Relaxed structures: U3H2O10

In U3H2O10, one O atom in 20 (site 5 of 5) was replaced by N, F or P. All runs used one cell of 30 atoms, in which the atoms and the lattice relaxed.

U3H2O10 (P-1), relaxed in PBEsol:
{"group": "P-1", "cell": {"a": 5.452, "b": 5.876, "c": 7.396, "alpha": 74.86, "beta": 72.47, "gamma": 73.5}, "sites": [["H", "2i", 0.1019, 0.676, 0.5971], ["O", "2i", 0.1065, 0.9272, 0.2298], ["O", "2i", 0.2084, 0.378, 0.337], ["O", "2i", 0.296, 0.668, 0.5522], ["O", "2i", 0.3035, 0.6872, 0.9581], ["O", "2i", 0.3043, 0.2384, 0.8529], ["U", "1a", 0, 0, 0], ["U", "2i", 0.4491, 0.5638, 0.2488]]}

U3H2O10 (P-1), relaxed in r2SCAN:
{"group": "P-1", "cell": {"a": 5.529, "b": 5.858, "c": 7.462, "alpha": 74.63, "beta": 72.31, "gamma": 73.58}, "sites": [["H", "2i", 0.116, 0.702, 0.5918], ["O", "2i", 0.0996, 0.9327, 0.2276], ["O", "2i", 0.2123, 0.378, 0.3383], ["O", "2i", 0.3034, 0.688, 0.9585], ["O", "2i", 0.3047, 0.6795, 0.5475], ["O", "2i", 0.3082, 0.2428, 0.8509], ["U", "1a", 0, 0, 0], ["U", "2i", 0.4488, 0.5617, 0.249]]}

N substituting for O (site 5 of 5) in U3H2O10 (P-1), 1 in 20, spin-polarized, relaxed in PBEsol:
30
Lattice="-3.8148 5.6271 -0.0294 -3.1958 1.4327 6.9364 7.0736 5.6078 -0.0941" pbc="T T T"
U -3.817 5.626 -0.024
O 0.58 7.445 0.218
O -1.064 1.798 0.316
O 1.534 10.107 0.935
O -0.063 4.486 0.97
O 2.621 5.523 1.537
O -2.831 5.543 1.559
U 0.093 9.121 1.623
U -1.515 3.526 1.692
O -1.319 8.184 2.244
O 4.128 8.224 2.232
H 2.541 8.051 2.706
H 0.863 2.356 2.772
O 1.597 8.169 3.03
O -0.073 2.495 3.092
O -1.491 4.545 3.785
O 0.088 10.115 3.757
H -2.434 4.625 4.115
H -0.854 10.296 4.059
O 1.366 4.478 4.526
O -4.011 4.412 4.646
U 1.576 9.142 5.108
U -0.038 3.536 5.167
O 2.892 7.108 5.267
O -2.516 7.16 5.278
N 0.034 8.233 5.733
O -1.476 2.562 5.889
O 1.12 10.856 6.53
O -0.5 5.23 6.602
U -1.531 7.071 6.864

N substituting for O (site 5 of 5) in U3H2O10 (P-1), 1 in 20, spin-polarized, relaxed in r2SCAN:
30
Lattice="-3.8851 5.6433 -0.0151 -3.2446 1.4614 6.955 7.2086 5.6269 -0.0626" pbc="T T T"
U 1.662 5.634 -0.036
O -1.103 1.808 0.265
O 0.564 7.451 0.258
O 1.53 10.113 0.945
O -0.115 4.474 1.012
O 2.645 5.578 1.541
O -2.952 5.574 1.572
U -1.553 3.525 1.719
U 0.097 9.15 1.659
O -1.299 8.24 2.309
O 4.248 8.246 2.287
H 0.784 2.27 2.826
H 2.49 7.958 2.766
O -0.122 2.462 3.13
O 1.596 8.166 3.099
O -1.468 4.62 3.777
O 0.164 10.198 3.79
H -2.376 4.798 4.094
H -0.711 10.5 4.096
O -4.097 4.517 4.604
O 1.353 4.487 4.568
U 1.683 9.236 5.146
U -0.04 3.568 5.21
O 3.035 7.133 5.29
O -2.528 7.173 5.325
O -1.477 2.602 5.915
N 0.111 8.233 5.851
O 1.175 10.925 6.581
O -0.526 5.249 6.651
U 0.075 12.719 6.872

F substituting for O (site 5 of 5) in U3H2O10 (P-1), 1 in 20, spin-polarized, relaxed in PBEsol:
30
Lattice="-3.79 5.6459 -0.0356 -3.235 1.389 6.933 7.1639 5.7196 -0.1516" pbc="T T T"
U 1.61 5.628 -0.045
O -1.042 1.852 0.226
O 0.633 7.483 0.206
O 1.599 10.229 0.811
O -0.087 4.523 0.987
O -2.841 5.532 1.529
O 2.615 5.569 1.525
U 0.19 9.232 1.585
U -1.524 3.525 1.694
O 4.231 8.281 2.15
O -1.209 8.296 2.246
H 2.646 8.153 2.629
H 0.902 2.42 2.747
O 1.71 8.294 2.963
O -0.044 2.507 3.053
O 0.211 10.24 3.706
O -1.496 4.526 3.772
H -0.722 10.398 4.02
H -2.452 4.642 4.097
O 1.375 4.424 4.561
O -3.959 4.538 4.573
U 1.75 9.308 5.025
U -0.063 3.507 5.16
O 2.955 7.209 5.159
O -2.572 7.121 5.287
F 0.113 8.152 5.819
O -1.51 2.531 5.881
O 1.173 10.9 6.43
O -0.542 5.23 6.579
U 3.912 7.104 6.755

F substituting for O (site 5 of 5) in U3H2O10 (P-1), 1 in 20, spin-polarized, relaxed in r2SCAN:
30
Lattice="-3.8686 5.6198 -0.0239 -3.2712 1.4181 6.9883 7.2724 5.6663 -0.105" pbc="T T T"
U 1.622 5.594 -0.018
O 0.605 7.428 0.244
O -1.058 1.805 0.263
O 1.567 10.121 0.862
O -0.127 4.463 1.041
O -2.945 5.532 1.562
O 2.613 5.567 1.551
U 0.159 9.17 1.642
U -1.557 3.481 1.731
O 4.31 8.214 2.229
O -1.216 8.259 2.329
H 2.548 7.983 2.708
H -3.081 7.836 2.815
O 1.652 8.172 3.047
O -0.118 2.418 3.134
O 0.334 10.317 3.693
O -1.503 4.538 3.793
H 3.443 5.234 3.988
H -2.433 4.667 4.117
O 1.324 4.421 4.599
O -4.006 4.526 4.618
U 1.786 9.282 5.092
U -0.072 3.511 5.221
O 3.073 7.116 5.266
O -2.583 7.082 5.377
O -1.5 2.546 5.943
F 0.099 8.143 5.898
O 1.196 10.867 6.561
O -0.558 5.229 6.67
U 0.119 12.684 6.852

P substituting for O (site 5 of 5) in U3H2O10 (P-1), 1 in 20, spin-polarized, relaxed in PBEsol:
30
Lattice="-3.8431 5.573 -0.0393 -3.4198 1.2707 6.9843 7.5225 5.8216 -0.295" pbc="T T T"
U 1.58 5.54 0.02
O -1.066 1.78 0.213
O 0.669 7.441 0.197
O 1.772 10.218 0.544
O -0.09 4.414 1.128
U 0.382 9.29 1.447
O 2.79 5.605 1.469
O -2.98 5.417 1.561
U -1.576 3.427 1.72
O 4.483 8.315 1.942
O -0.913 8.391 2.302
H 2.93 8.294 2.4
H -3.152 7.623 2.808
O 2.009 8.412 2.788
O -0.226 2.281 3.108
O 0.658 10.467 3.535
O -1.577 4.392 3.764
H 3.869 5.615 3.799
H -2.524 4.506 4.115
O 1.183 4.227 4.598
O -3.952 4.388 4.675
U 2.034 9.338 4.834
O 3.242 7.153 4.98
U -0.219 3.343 5.252
O -2.863 6.878 5.428
P 0.01 7.939 5.387
O -1.696 2.416 6.001
O 1.406 10.88 6.297
U 0.223 12.611 6.617
O -0.67 5.075 6.654
